CdCo2O3 (P21/m)

The starting structure is that of CaCu2O3 (Pmmn), with Cu replaced by Co, and Ca replaced by Cd.

Method
VASP relaxed the atoms and the lattice in PBE+U, with PBE PAW potentials (O, Co, Cd), a 520 eV cutoff, Gaussian smearing of 0.05 eV, U = 3.32 eV on Co d and 4×4×2 k-points along the computed cell's own vectors. r2SCAN was run once at that geometry, with no U, from the same starting spins. The spins are collinear and spin–orbit coupling is left out, so no moment has an orbital part. An atom's moment is the part within a sphere round it, so the atoms' moments needn't add up to the cell's. In a test, such moments on V to Ni lay typically 0.2 to 0.4 μB from measured ordered moments. In a test, a search of spin orders like the one below ended with antiparallel spins for three in four known antiferromagnets, and with parallel ones for seven in eight ferromagnets.

Computing times, on virtual CPUs of a shared Intel Xeon server
Method | k-points | Work | Runs | Total CPU time
PBE+U (VASP) | 4×4×2 | 1 cell of 24 atoms, relaxed | 9 | 7.8 h
r2SCAN (VASP) | 4×4×2 | 1 cell of 24 atoms, fixed geometry | 1 | 1.8 h
A total includes any relaxation, mostly from another method's geometry, and further runs for band edges, spin states, other properties or references, whose cells and meshes can differ.

The atoms moved far, or the cell changed much in shape, as it relaxed. So its bonds may not be those of the starting structure. The relaxed crystal lies within 0.1 Å of the higher symmetry Pmmn. In a test of crystals so near a higher symmetry, about one in twenty had stopped over 1 meV per atom short of its minimum. The PBE+U formation energy is against the pure elements, each relaxed by the same method but with no U on Co. It includes the fitted corrections of Wang et al. (2021) that the Materials Project uses: −0.687 eV for each O and −1.638 eV for each Co. In a test on known compounds, such values lay typically 0.05 eV per atom from measured enthalpies, and over 0.18 in one case of ten. It doesn't show whether the crystal is stable against other compounds.

Structure
The crystal is monoclinic (P21/m). Its 24-atom cell in extended XYZ format, in Å:
24
Lattice="3.4954 0 5.0912 3.4835 0 -5.0828 0 10.3216 0" pbc="T T T"
O 5.228 0 -1.599
O 3.49 5.161 -3.478
O 3.481 1.625 0.598
O 1.753 6.786 -0.592
O 1.753 3.535 -0.592
O 3.481 8.696 0.598
O 1.739 0 -1.603
O 3.496 5.161 1.609
O 3.475 1.625 -4.489
O 5.243 6.786 -0.588
O 5.243 3.535 -0.588
O 3.475 8.696 -4.489
Co 3.495 6.689 -4.71
Co 3.495 3.633 -4.71
Co 5.223 8.794 -0.367
Co 5.223 1.528 -0.367
Co 3.501 6.689 0.377
Co 3.501 3.633 0.377
Co 1.733 8.794 -0.371
Co 1.733 1.528 -0.371
Cd 3.486 0 -2.975
Cd 5.232 5.161 -2.102
Cd 3.492 0 2.112
Cd 1.742 5.161 -2.106

Spin moments in μB, in the same order of atoms:
PBE+U: 0.00 0.00 0.04 −0.04 0.04 −0.04 0.00 0.00 −0.04 0.04 −0.04 0.04 2.63 −2.63 2.63 −2.63 −2.63 2.63 −2.63 2.63 0.00 0.00 0.00 0.00
r2SCAN: 0.00 0.00 0.05 −0.05 0.05 −0.05 0.00 0.00 −0.05 0.05 −0.05 0.05 2.55 −2.55 2.55 −2.55 −2.55 2.55 −2.55 2.55 0.00 0.00 0.00 0.00

Results
Net spin moment of the 24-atom cell: PBE+U gives 0.00 μB, r2SCAN gives 0.00 μB
Formation energy: PBE+U gives −1.232 eV/atom
Volume: PBE+U gives 15.27 Å³ per atom

In PBE+U the state given has antiparallel spins that cancel, and a gap at the computed k-points. Its spins started with sizes of 4 μB on Co. The cell was doubled to hold this order. The crystal was first relaxed from a start with parallel spins, and two other patterns of signs were then tried at that geometry. The lower lay 44 meV per atom of Co below the first state, so it was relaxed in its turn and is the one given. The first had parallel spins, with a net moment of 24.00 μB for this cell. An order that wasn't tried may lie lower. The relaxation kept the symmetry of the atoms and their starting spins. Any distortions of under 0.02 Å were then averaged out. The crystal started in the space group Pmmn and ended in P21/m. That change may belong to this one state at 0 K, and need not be seen in a sample.